Computed properties of Ga2AlAsSb2 (Imm2)

The starting structure is that of GaSb (F-43m), with 1/3 of the Ga replaced by Al and 1/3 of the Sb replaced by As in one ordered arrangement.

We optimised the atoms and lattice with plane-wave PBEsol in GPAW, keeping the symmetry. We then ran the hybrid HSE06 (VASP) and LAK (VASP) on the result. For comparison we relaxed it with the machine-learned potential MACE-MPA-0.

Computing times, on virtual CPUs of a shared server
Method | k-points | One run
PBEsol (GPAW) | 6×6×6 | 8.2 min on 2 CPUs
LAK (VASP) | 6×6×6 | not given
HSE06 (VASP) | 3×3×3 | not given
MACE-MPA-0 | n/a | under 1 s on 1 CPU
One run is the wall time to compute the 6-atom cell from scratch, at fixed geometry with those k-points, plus any analysis of its bands, orbitals and charges, which differs between methods.

Spin-orbit coupling is left out of the properties listed below, though the crystal holds Sb.

data_Ga2AlAsSb2
_symmetry_space_group_name_H-M 'Imm2'
_symmetry_Int_Tables_number 44
_cell_length_a 4.234
_cell_length_b 4.241
_cell_length_c 17.852
_cell_angle_alpha 90
_cell_angle_beta 90
_cell_angle_gamma 90
loop_
_atom_site_label
_atom_site_fract_x
_atom_site_fract_y
_atom_site_fract_z
Al1 0 0 0.3412
Ga1 0 0 0.9929
Ga2 0 0 0.6664
As1 0.5 0 0.4163
Sb1 0.5 0 0.0798
Sb2 0 0.5 0.2534

Al has 2 As at 2.51 and 2 Sb at 2.64 Å.

At 0 K, PBEsol in the program VASP finds no imaginary vibration at the zone centre.

Band gap (eV): PBEsol gives 0.21, HSE06 gives 1.03, LAK gives 0.88
Formation energy (eV/atom): PBEsol gives −0.183, MACE-MPA-0 gives −0.225
Volume per atom (Å³): PBEsol gives 26.71, MACE-MPA-0 gives 27.58
Bulk modulus (GPa): MACE-MPA-0 gives 53
Harmonic-mean hole mass (m_e): LAK gives 0.14
Highest TO phonon at Γ (cm⁻¹): MACE-MPA-0 gives 304

The PBEsol gap is so narrow that the bands may be crossed or inverted.